Relaxed structures: PdAl2

In PdAl2, a fraction x of the Pd atoms was replaced by Pt. Every composition used one cell of 12 atoms with 4 of these sites, and the atoms and the lattice relaxed.

PdAl2 (Fm-3m), relaxed in SCAN+rVV10 (VASP):
{"group": "Fm-3m", "cell": {"a": 5.851}, "sites": [["Al", "8c", 0.25, 0.25, 0.25], ["Pd", "4a", 0, 0, 0]]}

Pd3PtAl8 (Pm-3m), relaxed in PBEsol (VASP):
{"group": "Pm-3m", "cell": {"a": 5.888}, "sites": [["Al", "8g", 0.2498, 0.2498, 0.2498], ["Pd", "3c", 0, 0.5, 0.5], ["Pt", "1a", 0, 0, 0]]}

Pd3PtAl8 (Pm-3m), relaxed in SCAN+rVV10 (VASP):
{"group": "Pm-3m", "cell": {"a": 5.852}, "sites": [["Al", "8g", 0.2498, 0.2498, 0.2498], ["Pd", "3c", 0, 0.5, 0.5], ["Pt", "1a", 0, 0, 0]]}

PdPtAl4 (P4/mmm), relaxed in r2SCAN (VASP):
{"group": "P4/mmm", "cell": {"a": 4.171, "c": 5.897}, "sites": [["Al", "4i", 0, 0.5, 0.2491], ["Pd", "1d", 0.5, 0.5, 0.5], ["Pt", "1a", 0, 0, 0]]}

PdPtAl4 (P4/mmm), relaxed in PBEsol (VASP):
{"group": "P4/mmm", "cell": {"a": 4.165, "c": 5.888}, "sites": [["Al", "4i", 0, 0.5, 0.2496], ["Pd", "1d", 0.5, 0.5, 0.5], ["Pt", "1a", 0, 0, 0]]}

PdPtAl4 (P4/mmm), relaxed in LDA (GPAW):
{"group": "P4/mmm", "cell": {"a": 4.136, "c": 5.846}, "sites": [["Al", "4i", 0, 0.5, 0.2503], ["Pd", "1d", 0.5, 0.5, 0.5], ["Pt", "1a", 0, 0, 0]]}

PdPtAl4 (P4/mmm), relaxed in SCAN+rVV10 (VASP):
{"group": "P4/mmm", "cell": {"a": 4.139, "c": 5.852}, "sites": [["Al", "4i", 0, 0.5, 0.2496], ["Pd", "1d", 0.5, 0.5, 0.5], ["Pt", "1a", 0, 0, 0]]}

PdPtAl4 (P4/mmm), relaxed in r2SCAN+rVV10 (VASP):
{"group": "P4/mmm", "cell": {"a": 4.164, "c": 5.886}, "sites": [["Al", "4i", 0, 0.5, 0.2492], ["Pd", "1d", 0.5, 0.5, 0.5], ["Pt", "1a", 0, 0, 0]]}

PdPt3Al8 (Pm-3m), relaxed in SCAN+rVV10 (VASP):
{"group": "Pm-3m", "cell": {"a": 5.855}, "sites": [["Al", "8g", 0.2497, 0.2497, 0.2497], ["Pd", "1b", 0.5, 0.5, 0.5], ["Pt", "3d", 0, 0, 0.5]]}
